Relaxed structures: WMoSeTe3

In WMoSeTe3, one Te atom in 12 (site 2 of 3) was replaced by As, Sb or I. All runs used one cell of 24 atoms, in which the atoms and the lattice relaxed.

As substituting for Te (site 2 of 3) in WMoSeTe3 (P3m1), 1 in 12, relaxed in rev-vdW-DF2 (VASP):
{"group": "P3m1", "cell": {"a": 6.946, "c": 13.51}, "sites": [["As", "1a", 0, 0, 0.3657], ["Mo", "1b", "1/3", "2/3", 0.2415], ["Mo", "3d", 0.3258, 0.1629, 0.2415], ["Se", "1a", 0, 0, 0.1203], ["Se", "3d", 0.0004, 0.5002, 0.1244], ["Te", "1b", "1/3", "2/3", 0.6177], ["Te", "1b", "1/3", "2/3", 0.8897], ["Te", "3d", 0.3315, 0.1658, 0.6163], ["Te", "3d", 0.3338, 0.1669, 0.8907], ["Te", "3d", 0.5005, 0.0011, 0.3776], ["W", "1a", 0, 0, 0.7541], ["W", "3d", 0.5009, 0.0019, 0.7533]]}

Sb substituting for Te (site 2 of 3) in WMoSeTe3 (P3m1), 1 in 12, relaxed in rev-vdW-DF2 (VASP):
{"group": "P3m1", "cell": {"a": 6.97, "c": 13.592}, "sites": [["Mo", "1b", "1/3", "2/3", 0.2388], ["Mo", "3d", 0.3315, 0.1658, 0.2377], ["Sb", "1a", 0, 0, 0.3798], ["Se", "1a", 0, 0, 0.1219], ["Se", "3d", 0.0008, 0.5004, 0.122], ["Te", "1b", "1/3", "2/3", 0.6194], ["Te", "1b", "1/3", "2/3", 0.8904], ["Te", "3d", 0.333, 0.1665, 0.6191], ["Te", "3d", 0.3332, 0.1666, 0.8906], ["Te", "3d", 0.5004, 0.0009, 0.3739], ["W", "1a", 0, 0, 0.7548], ["W", "3d", 0.5002, 0.0004, 0.755]]}

I substituting for Te (site 2 of 3) in WMoSeTe3 (P3m1), 1 in 12, relaxed in rev-vdW-DF2 (VASP):
{"group": "P3m1", "cell": {"a": 6.976, "c": 13.762}, "sites": [["I", "1a", 0, 0, 0.3777], ["Mo", "1b", "1/3", "2/3", 0.2382], ["Mo", "3d", 0.3317, 0.1658, 0.2391], ["Se", "1a", 0, 0, 0.1228], ["Se", "3d", 0.5015, 0.003, 0.1233], ["Te", "1b", "1/3", "2/3", 0.6203], ["Te", "1b", "1/3", "2/3", 0.889], ["Te", "3d", 0.0012, 0.5006, 0.3731], ["Te", "3d", 0.3333, 0.1667, 0.8884], ["Te", "3d", 0.3335, 0.1668, 0.6209], ["W", "1a", 0, 0, 0.7544], ["W", "3d", 0.0009, 0.5004, 0.7545]]}
